Relaxed structures: Au4Al5Ga3

The Al and Ga atoms of Au4Al5Ga3 were arranged in different patterns on the sites that they share. All patterns used one cell of 12 atoms with 8 of these sites, and the atoms and the lattice relaxed.

Au4Al5Ga3 (P-42m), P-42m order with 42% unlike pairs, relaxed in PBE:
{"group": "P-42m", "cell": {"a": 6.123, "c": 6.064}, "sites": [["Al", "1a", 0, 0, 0], ["Al", "1c", 0, 0, 0.5], ["Al", "1d", 0.5, 0.5, 0], ["Al", "2e", 0, 0.5, 0], ["Au", "4n", 0.2467, 0.2467, 0.2393], ["Ga", "1b", 0.5, 0.5, 0.5], ["Ga", "2f", 0, 0.5, 0.5]]}
